Relaxed structures: In2PSb

In In2PSb, every P atom was replaced by N or As. Each began in the structure of In2PSb, and the atoms and the lattice relaxed within its symmetry.

In2PSb (P-4m2), unstable to distortion according to a learned potential, relaxed in PBE (VASP):
{"group": "P-4m2", "cell": {"a": 5.538, "c": 3.245}, "sites": [["In", "2g", 0, 0.5, 0.8977], ["P", "1b", 0.5, 0.5, 0], ["Sb", "1d", 0, 0, 0.5]]}

In2AsSb (P-4m2), unstable to distortion according to a learned potential, relaxed in PBE (VASP):
{"group": "P-4m2", "cell": {"a": 5.716, "c": 3.175}, "sites": [["As", "1b", 0.5, 0.5, 0], ["In", "2g", 0, 0.5, 0.8425], ["Sb", "1d", 0, 0, 0.5]]}
